Relaxed structures: HfSn3S8

One point defect at a time was put into HfSn3S8: S vacancy (site 1 of 8); S vacancy (site 8 of 8); Sn interstitial. The perfect cell has 24 atoms. Its lattice was held, and the atoms relaxed.

HfSn3S8 (Cm), relaxed in r2SCAN+D3(BJ):
{"group": "Cm", "cell": {"a": 24.615, "b": 3.649, "c": 6.355, "beta": 104.51}, "sites": [["Hf", "2a", 0.063, 0, 0.3955], ["S", "2a", 0.0017, 0, 0.9999], ["S", "2a", 0.0019, 0.5, 0.4958], ["S", "2a", 0.1234, 0.5, 0.2937], ["S", "2a", 0.1234, 0, 0.7908], ["S", "2a", 0.2509, 0.5, 0.7533], ["S", "2a", 0.2511, 0, 0.2543], ["S", "2a", 0.3736, 0.5, 0.2056], ["S", "2a", 0.3736, 0, 0.7067], ["Sn", "2a", 0.0623, 0.5, 0.8943], ["Sn", "2a", 0.3122, 0, 0.9801], ["Sn", "2a", 0.3125, 0.5, 0.48]]}

A neutral S vacancy (site 1 of 8) in HfSn3S8 (Cm), 24-atom cell, spin-polarized, relaxed in r2SCAN+D3(BJ):
23
Lattice="0 7.2972 0 1.5634 3.6486 -6.1599 -12.3076 -1.8243 0.0575" pbc="T T T"
S -10.729 5.455 -6.1
Sn -2.545 9.302 -6.036
S -1.826 6.993 -4.865
S -5.01 5.463 -4.585
S -4.905 1.861 -4.517
S -8.181 3.62 -4.348
S -8.167 7.272 -4.324
Hf -9.821 1.802 -3.691
Hf -9.817 5.44 -3.688
Sn -3.77 7.295 -3.175
S -11.468 3.618 -3.055
Sn -4.069 3.661 -3.059
S -11.505 7.27 -3.088
S -2.539 5.326 -2.039
S -2.685 1.85 -1.78
S -5.693 0.05 -1.469
S -8.957 1.788 -1.277
S -5.784 3.963 -1.314
S -8.97 5.466 -1.269
Sn -10.661 -0.023 -0.637
Sn -10.616 3.62 -0.609
Sn -4.792 1.984 -0.234
S 0.001 7.26 0.001

A neutral S vacancy (site 1 of 8) in HfSn3S8 (Cm), 24-atom cell, spin-polarized, relaxed in PBE+D3(BJ):
23
Lattice="0 7.3004 0 1.5591 3.6502 -6.1677 -12.0688 -1.8251 0.1097" pbc="T T T"
S 1.526 7.29 -6.154
S 1.506 10.905 -6.16
Sn -2.467 9.3 -6.032
S -1.717 6.995 -4.843
S -4.941 5.469 -4.572
S -4.832 1.861 -4.512
S -7.965 3.618 -4.31
S -7.94 7.275 -4.268
Hf -9.61 1.805 -3.649
Hf -9.596 5.438 -3.642
Sn -3.681 7.3 -3.159
S 0.757 9.096 -3.182
S -11.259 3.619 -3.017
Sn -3.973 3.666 -3.044
S -2.423 5.334 -2.021
S -2.578 1.854 -1.755
S -5.623 0.044 -1.454
S -5.707 3.973 -1.294
S -8.731 1.78 -1.243
S -8.746 5.479 -1.229
Sn -10.476 -0.023 -0.607
Sn -10.397 3.62 -0.557
Sn -4.699 1.982 -0.209

A neutral S vacancy (site 8 of 8) in HfSn3S8 (Cm), 24-atom cell, spin-polarized, relaxed in r2SCAN+D3(BJ):
23
Lattice="0 7.2972 0 1.5634 3.6486 -6.1599 -12.3076 -1.8243 0.0575" pbc="T T T"
S -10.68 5.428 -6.071
S -10.684 9.094 -6.071
Sn -2.823 9.295 -6.137
S -1.831 3.978 -5.067
S -1.924 7.355 -4.916
S -4.922 1.865 -4.58
S -8.15 3.609 -4.27
S -5.069 5.336 -4.317
S -8.15 7.263 -4.288
Hf -9.81 1.785 -3.654
Hf -9.805 5.44 -3.651
Sn -3.526 3.675 -3.309
Sn -3.83 7.31 -3.195
S -11.464 3.612 -3.018
S -11.454 7.263 -3.005
S -2.709 1.874 -1.842
S -2.592 5.479 -1.778
S -5.79 6.997 -1.515
S -8.899 1.796 -1.236
S -8.915 5.416 -1.236
Sn -10.56 -0.039 -0.561
Sn -10.593 3.611 -0.575
Sn -5.097 2.017 -0.339

A neutral S vacancy (site 8 of 8) in HfSn3S8 (Cm), 24-atom cell, spin-polarized, relaxed in PBE+D3(BJ):
23
Lattice="0 7.3004 0 1.5591 3.6502 -6.1677 -12.0688 -1.8251 0.1097" pbc="T T T"
S -10.491 5.426 -6.024
S -10.495 9.106 -6.025
S -1.737 3.988 -5.061
S -1.824 7.343 -4.909
S -4.85 1.87 -4.573
S -5.013 5.341 -4.294
S -7.936 3.613 -4.21
S -7.941 7.271 -4.242
Hf -9.616 1.786 -3.615
Hf -9.608 5.449 -3.612
Sn -3.443 3.678 -3.291
Sn -3.739 7.314 -3.181
S -11.277 3.618 -2.988
S -11.26 7.269 -2.962
S -2.613 1.873 -1.807
S -2.482 5.482 -1.757
S -5.729 6.991 -1.514
S -8.662 1.808 -1.211
S -8.681 5.41 -1.211
Sn -10.327 -0.037 -0.505
Sn -10.388 3.615 -0.534
Sn -5.012 1.998 -0.309
Sn -4.302 5.644 0.035

A neutral Sn interstitial in HfSn3S8 (Cm), 24-atom cell, relaxed in r2SCAN+D3(BJ):
25
Lattice="0 7.2972 0 1.5634 3.6486 -6.1599 -12.3076 -1.8243 0.0575" pbc="T T T"
Sn -6.184 3.65 -6.048
S 1.385 3.589 -6.043
S 1.4 7.353 -6.038
S -1.786 3.656 -4.87
S -1.709 7.291 -4.889
S -4.863 5.529 -4.542
S -4.853 9.07 -4.541
S -8.27 3.644 -4.36
S -8.215 7.299 -4.285
Hf -9.894 1.799 -3.683
Hf -9.884 5.496 -3.68
Sn -3.695 3.653 -3.163
S 0.722 9.118 -3.21
Sn -3.526 7.297 -3.146
S -11.481 3.649 -3.006
S -2.501 1.857 -1.772
S -2.497 5.442 -1.779
S -5.604 7.296 -1.555
S -5.655 3.654 -1.496
S -9.043 1.83 -1.3
S -9.041 5.464 -1.296
Sn -11.043 -0.004 -0.689
Sn -10.759 3.648 -0.522
Sn -4.457 1.845 -0.108
Sn -4.443 5.455 -0.106

A neutral Sn interstitial in HfSn3S8 (Cm), 24-atom cell, relaxed in PBE+D3(BJ):
25
Lattice="0 7.3004 0 1.5591 3.6502 -6.1677 -12.0688 -1.8251 0.1097" pbc="T T T"
S 1.32 3.587 -6.048
Sn -6.025 3.652 -6.013
S 1.345 7.357 -6.039
S -1.696 3.662 -4.853
S -1.597 7.291 -4.883
S -4.79 5.551 -4.521
S -4.775 9.057 -4.522
S -8.061 3.643 -4.297
S -7.997 7.304 -4.233
Hf -9.689 1.798 -3.644
Hf -9.671 5.5 -3.638
S 0.678 9.12 -3.246
Sn -3.617 3.656 -3.148
Sn -3.393 7.3 -3.117
S -11.286 3.652 -2.975
S -2.381 5.429 -1.753
S -2.39 1.873 -1.744
S -5.514 7.298 -1.563
S -5.592 3.66 -1.485
S -8.832 1.846 -1.269
S -8.828 5.449 -1.262
Sn -10.852 -0.007 -0.658
Sn -10.563 3.649 -0.472
Sn -4.375 1.849 -0.093
Sn -4.352 5.457 -0.089
